Relaxed structures: AlB2

In AlB2, every Al atom was replaced by Sc, Hf or Ta. Each began in the structure of AlB2, and the atoms and the lattice relaxed within its symmetry.

AlB2 (P6/mmm), relaxed in rSCAN (GPAW):
{"group": "P6/mmm", "cell": {"a": 2.992, "c": 3.254}, "sites": [["Al", "1a", 0, 0, 0], ["B", "2d", "1/3", "2/3", 0.5]]}

ScB2 (P6/mmm), relaxed in rSCAN (GPAW):
{"group": "P6/mmm", "cell": {"a": 3.136, "c": 3.518}, "sites": [["B", "2d", "1/3", "2/3", 0.5], ["Sc", "1a", 0, 0, 0]]}

HfB2 (P6/mmm), held on the lattice of AlB2, relaxed in r2SCAN (VASP):
{"group": "P6/mmm", "cell": {"a": 2.994, "c": 3.255}, "sites": [["B", "2d", "1/3", "2/3", 0.5], ["Hf", "1a", 0, 0, 0]]}

HfB2 (P6/mmm), held on the lattice of AlB2, relaxed in LDA (GPAW):
{"group": "P6/mmm", "cell": {"a": 2.975, "c": 3.226}, "sites": [["B", "2d", "1/3", "2/3", 0.5], ["Hf", "1a", 0, 0, 0]]}

HfB2 (P6/mmm), held on the lattice of AlB2, relaxed in rSCAN (GPAW):
{"group": "P6/mmm", "cell": {"a": 2.992, "c": 3.254}, "sites": [["B", "2d", "1/3", "2/3", 0.5], ["Hf", "1a", 0, 0, 0]]}
